Computed properties of ScInSe2 (R-3m)

The starting structure is a calculated one, made by putting other elements into a structure from the Materials Project or the Crystallography Open Database and relaxing it with the learned potential PET-OMat.

We optimised the atoms and lattice with plane-wave PBEsol in VASP, keeping the symmetry. We then ran the hybrid HSE06 (VASP) on the result. For comparison we relaxed it with the machine-learned potential PET-OMAD-S.

Computing times, on virtual CPUs of a shared AMD EPYC server
Method | k-points | One run
PBEsol (VASP) | 11×11×11 | 2 min on 1 CPU
r2SCAN (VASP) | 11×11×11 | 3.3 min on 2 CPUs
mTASK (VASP) | 11×11×11 | 22 min on 1 CPU
M06-2X (VASP) | 6×6×6 | 25 min on 16 CPUs
HSE06 (VASP) | 6×6×6 | 20 min on 16 CPUs
PET-OMAD-S | n/a | under 1 s on 1 CPU
One run is the wall time to compute the 4-atom cell from scratch, at fixed geometry with those k-points, plus any analysis of its bands, orbitals and charges, which differs between methods.

The thermal expansion is from quasi-harmonic theory to first order, for the perfect crystal. Against 85 measured crystals, PBEsol's mean coefficient was typically 8% off in insulators and 12% in metals, mostly too low, and one time in ten a quarter off or more. The phonons were computed in supercells, with k-meshes of their own. The learned potential's expansion is only a rough guide: typically 10% off PBEsol's, and at times a third or more.

data_ScInSe2
_symmetry_space_group_name_H-M 'R-3m'
_symmetry_Int_Tables_number 166
_cell_length_a 3.858
_cell_length_b 3.858
_cell_length_c 22.602
_cell_angle_alpha 90
_cell_angle_beta 90
_cell_angle_gamma 120
loop_
_atom_site_label
_atom_site_fract_x
_atom_site_fract_y
_atom_site_fract_z
Sc1 0 0 0
Se1 0 0 0.2655
In1 0 0 0.5

Method | Band gap (eV) | Formation energy (eV/atom) | Volume per atom (Å³) | Mean linear thermal expansion coefficient at 300 K (10⁻⁶/K)
PBEsol | 0.00 | −1.178 | 24.28 | 21.2
HSE06 | 0.40 | n/a | n/a | n/a
PET-OMAD-S | n/a | −1.186 | 24.23 | 20.1

It has no band gap in PBEsol. M06-2X typically makes a semiconductor's gap 2.3 eV too wide. The hybrid M06-2X in the program VASP disagrees on the band gap, giving 2.37 eV. mTASK in the program VASP disagrees on the band gap, giving 0.67 eV.

At 0 K, PBEsol finds no imaginary vibration at the zone centre.